Relaxed structures: LiNbO3

Films of LiNbO3 with (11-20) faces were cut to different thicknesses. Each has the bulk's composition, and bare surfaces. The in-plane lattice was held at the bulk's, and all atoms relaxed.

The (11-20) surface of LiNbO3 (R3c), 7.7 Å film, relaxed in PBEsol (VASP):
30
Lattice="7.5053 0 0 -0.4847 5.4543 0 0 0 20.1401" pbc="T T F"
O 6.748 1.759 6.102
O 1.885 2.349 6.876
O 3.509 4.633 6.951
Li 5.437 0.522 7.249
Li 2.149 0.209 7.363
Nb 0.03 2.653 7.399
Nb 3.48 3.046 7.803
O 5.263 2.531 7.991
O -0.017 4.515 8.034
O 3.114 1.027 8.826
O 0.244 1.611 8.943
O 4.996 5.398 9.404
O 2.804 3.603 9.479
Li 5.675 2.066 9.89
Nb -0.468 5.371 9.949
Nb 3.285 5.371 10.191
Li 1.922 2.066 10.25
O 6.556 3.603 10.661
O 1.244 5.398 10.736
O 3.997 1.611 11.197
O 6.867 1.027 11.314
O 1.51 2.531 12.149
O 3.736 4.515 12.106
Nb 7.233 3.046 12.337
Nb 3.783 2.653 12.742
Li 5.902 0.209 12.777
Li 1.684 0.522 12.891
O -0.243 4.633 13.189
O 5.637 2.349 13.264
O 2.995 1.759 14.038
